Relaxed structures: AuSn2Sb3

The Sn and Au atoms of AuSn2Sb3 were arranged in different patterns on the sites that they share. All patterns used one cell of 12 atoms with 6 of these sites, and the atoms and the lattice relaxed.

AuSn2Sb3 (Cm), Imm2 order, relaxed in r2SCAN (VASP):
{"group": "Cm", "cell": {"a": 7.929, "b": 13.72, "c": 4.559, "beta": 124.93}, "sites": [["Au", "2a", 0.0714, 0, 0.9709], ["Sb", "2a", 0.3618, 0.5, 0.2623], ["Sb", "4b", 0.3252, 0.1559, 0.2255], ["Sn", "4b", 0.097, 0.335, 0.9965]]}

AuSn2Sb3 (Cm), Imm2 order, relaxed in PBEsol (VASP):
{"group": "Cm", "cell": {"a": 7.887, "b": 13.663, "c": 4.536, "beta": 124.97}, "sites": [["Au", "2a", 0.0897, 0, 0.0284], ["Sb", "2a", 0.2987, 0, 0.7367], ["Sb", "4b", 0.337, 0.3448, 0.7754], ["Sn", "4b", 0.0644, 0.3348, 0.0035]]}
